Relaxed structures: MoTe2

Hydrostatic pressure was applied to MoTe2. The atoms and the lattice relaxed at each pressure.

MoTe2 (P63/mmc), at 0.5 GPa, relaxed in rev-vdW-DF2 (VASP):
{"group": "P6_3/mmc", "cell": {"a": 3.526, "c": 13.945}, "sites": [["Mo", "2c", "1/3", "2/3", 0.25], ["Te", "4f", "1/3", "2/3", 0.6197]]}

MoTe2 (P63/mmc), at 0.5 GPa, relaxed in r2SCAN+rVV10 (VASP):
{"group": "P6_3/mmc", "cell": {"a": 3.538, "c": 14.072}, "sites": [["Mo", "2c", "1/3", "2/3", 0.25], ["Te", "4f", "1/3", "2/3", 0.6222]]}

MoTe2 (P63/mmc), at 0.5 GPa, relaxed in LDA (SIESTA):
{"group": "P6_3/mmc", "cell": {"a": 3.494, "c": 13.592}, "sites": [["Mo", "2c", "1/3", "2/3", 0.25], ["Te", "4f", "1/3", "2/3", 0.6165]]}

MoTe2 (P63/mmc), at 1 GPa, relaxed in rev-vdW-DF2 (VASP):
{"group": "P6_3/mmc", "cell": {"a": 3.517, "c": 13.847}, "sites": [["Mo", "2c", "1/3", "2/3", 0.25], ["Te", "4f", "1/3", "2/3", 0.6187]]}

MoTe2 (P63/mmc), at 1 GPa, relaxed in LDA (SIESTA):
{"group": "P6_3/mmc", "cell": {"a": 3.487, "c": 13.528}, "sites": [["Mo", "2c", "1/3", "2/3", 0.25], ["Te", "4f", "1/3", "2/3", 0.6159]]}

MoTe2 (P63/mmc), at 1.5 GPa, relaxed in rev-vdW-DF2 (VASP):
{"group": "P6_3/mmc", "cell": {"a": 3.51, "c": 13.764}, "sites": [["Mo", "2c", "1/3", "2/3", 0.25], ["Te", "4f", "1/3", "2/3", 0.6178]]}

MoTe2 (P63/mmc), at 1.5 GPa, relaxed in r2SCAN+rVV10 (VASP):
{"group": "P6_3/mmc", "cell": {"a": 3.522, "c": 13.872}, "sites": [["Mo", "2c", "1/3", "2/3", 0.25], ["Te", "4f", "1/3", "2/3", 0.6203]]}

MoTe2 (P63/mmc), at 1.5 GPa, relaxed in LDA (SIESTA):
{"group": "P6_3/mmc", "cell": {"a": 3.48, "c": 13.472}, "sites": [["Mo", "2c", "1/3", "2/3", 0.25], ["Te", "4f", "1/3", "2/3", 0.6152]]}
